Relaxed structures: CsMgI3

In CsMgI3, every I atom was replaced by Cl or Br. Each began in the structure of CsMgI3, and the atoms and the lattice relaxed within its symmetry.

CsMgI3 (P63/mmc), relaxed in vdW-DF3-opt1 (Quantum ESPRESSO):
{"group": "P6_3/mmc", "cell": {"a": 8.088, "c": 6.898}, "sites": [["Cs", "2c", "1/3", "2/3", 0.25], ["I", "6h", 0.1667, 0.3335, 0.75], ["Mg", "2a", 0, 0, 0]]}

CsMgI3 (P63/mmc), relaxed in vdW-DF-cx (SIESTA):
{"group": "P6_3/mmc", "cell": {"a": 8.143, "c": 6.975}, "sites": [["Cs", "2c", "1/3", "2/3", 0.25], ["I", "6h", 0.1674, 0.3348, 0.75], ["Mg", "2a", 0, 0, 0]]}

CsMgCl3 (P63/mmc), relaxed in HSE06 (VASP):
{"group": "P6_3/mmc", "cell": {"a": 7.386, "c": 6.207}, "sites": [["Cl", "6h", 0.1531, 0.3062, 0.75], ["Cs", "2c", "1/3", "2/3", 0.25], ["Mg", "2a", 0, 0, 0]]}

CsMgCl3 (P63/mmc), relaxed in vdW-DF3-opt1 (Quantum ESPRESSO):
{"group": "P6_3/mmc", "cell": {"a": 7.124, "c": 6.105}, "sites": [["Cl", "6h", 0.1595, 0.319, 0.75], ["Cs", "2c", "1/3", "2/3", 0.25], ["Mg", "2a", 0, 0, 0]]}

CsMgCl3 (P63/mmc), relaxed in vdW-DF-cx (SIESTA):
{"group": "P6_3/mmc", "cell": {"a": 7.183, "c": 6.214}, "sites": [["Cl", "6h", 0.1598, 0.3195, 0.75], ["Cs", "2c", "1/3", "2/3", 0.25], ["Mg", "2a", 0, 0, 0]]}

CsMgBr3 (P63/mmc), relaxed in vdW-DF3-opt1 (Quantum ESPRESSO):
{"group": "P6_3/mmc", "cell": {"a": 7.486, "c": 6.423}, "sites": [["Br", "6h", 0.1636, 0.3272, 0.75], ["Cs", "2c", "1/3", "2/3", 0.25], ["Mg", "2a", 0, 0, 0]]}

CsMgBr3 (P63/mmc), relaxed in vdW-DF-cx (SIESTA):
{"group": "P6_3/mmc", "cell": {"a": 7.547, "c": 6.525}, "sites": [["Br", "6h", 0.164, 0.328, 0.75], ["Cs", "2c", "1/3", "2/3", 0.25], ["Mg", "2a", 0, 0, 0]]}

CsMgBr3 (P63/mmc), held on the lattice of CsMgI3, relaxed in HSE06 (VASP):
{"group": "P6_3/mmc", "cell": {"a": 8.357, "c": 7.069}, "sites": [["Br", "6h", 0.1441, 0.2881, 0.75], ["Cs", "2c", "1/3", "2/3", 0.25], ["Mg", "2a", 0, 0, 0]]}

CsMgBr3 (P63/mmc), held on the lattice of CsMgI3, relaxed in PBEsol (VASP):
{"group": "P6_3/mmc", "cell": {"a": 8.131, "c": 6.944}, "sites": [["Br", "6h", 0.1483, 0.2966, 0.75], ["Cs", "2c", "1/3", "2/3", 0.25], ["Mg", "2a", 0, 0, 0]]}

CsMgBr3 (P63/mmc), held on the lattice of CsMgI3, relaxed in r2SCAN (VASP):
{"group": "P6_3/mmc", "cell": {"a": 8.298, "c": 7.039}, "sites": [["Br", "6h", 0.1457, 0.2915, 0.75], ["Cs", "2c", "1/3", "2/3", 0.25], ["Mg", "2a", 0, 0, 0]]}

CsMgBr3 (P63/mmc), held on the lattice of CsMgI3, relaxed in vdW-DF3-opt1 (Quantum ESPRESSO):
{"group": "P6_3/mmc", "cell": {"a": 8.088, "c": 6.898}, "sites": [["Br", "6h", 0.1504, 0.3009, 0.75], ["Cs", "2c", "1/3", "2/3", 0.25], ["Mg", "2a", 0, 0, 0]]}

CsMgBr3 (P63/mmc), held on the lattice of CsMgI3, relaxed in vdW-DF-cx (SIESTA):
{"group": "P6_3/mmc", "cell": {"a": 8.142, "c": 6.975}, "sites": [["Br", "6h", 0.1515, 0.3029, 0.75], ["Cs", "2c", "1/3", "2/3", 0.25], ["Mg", "2a", 0, 0, 0]]}
